Crystal record: Ga4Te3Se (P-3m1)

Ga4Te3Se was derived from Ga4Te3Se (P3m1; itself made from GaTe by substitution) by rearranging the Se and Te atoms into a pattern of space group P-3m1.

Method
Structure relaxed by r2SCAN+D3(BJ) in our DFT code. Also run on that structure: the hybrid PBE0@PBE (GPAW). Relaxed separately: PBE+D3(BJ) (our DFT code).

Computing times, on virtual CPUs of a shared Intel Xeon (Granite Rapids) server
Method | k-points | One run
r2SCAN+D3(BJ) (our DFT code) | 7×7×1 | 2.4 min on 2 CPUs
r2SCAN+D3(BJ) (VASP) | 7×7×1 | not given
PBE+D3(BJ) (our DFT code) | 7×7×1 | 2.4 min on 1 CPU
r2SCAN+rVV10 (VASP) | 7×7×1 | not given
PBE0@PBE (GPAW) | 4×4×1 | not given
One run is the wall time to compute the 16-atom cell from scratch, at fixed geometry with those k-points, plus any analysis of its bands, orbitals and charges, which differs between methods.

Spin-orbit coupling is left out of the properties listed below, though the crystal holds Te.

Structure
data_Ga4Te3Se
_symmetry_space_group_name_H-M 'P-3m1'
_symmetry_Int_Tables_number 164
_cell_length_a 3.998
_cell_length_b 3.998
_cell_length_c 33.494
_cell_angle_alpha 90
_cell_angle_beta 90
_cell_angle_gamma 120
loop_
_atom_site_label
_atom_site_fract_x
_atom_site_fract_y
_atom_site_fract_z
Ga1 0.3333 0.6667 0.0916
Ga2 0.6667 0.3333 0.4083
Ga3 0.6667 0.3333 0.336
Ga4 0.3333 0.6667 0.1642
Se1 0.6667 0.3333 0.1954
Te1 0.3333 0.6667 0.2976
Te2 0.3333 0.6667 0.4467
Te3 0.6667 0.3333 0.0533

Stability
At 0 K, PBE+D3(BJ) finds no imaginary vibration at the zone centre.

Properties
Property | Method and value
Band gap (eV) | r2SCAN+D3(BJ) gives 0.53, PBE0@PBE gives 1.33, PBE+D3(BJ) gives 0.09
Formation energy (eV/atom) | r2SCAN+D3(BJ) gives −0.461, PBE+D3(BJ) gives −0.351
Volume per atom (Å³) | r2SCAN+D3(BJ) gives 28.97, PBE+D3(BJ) gives 28.63
Bulk modulus (GPa) | PBE+D3(BJ) gives 27

In r2SCAN+D3(BJ) the gap is direct in this ordered cell.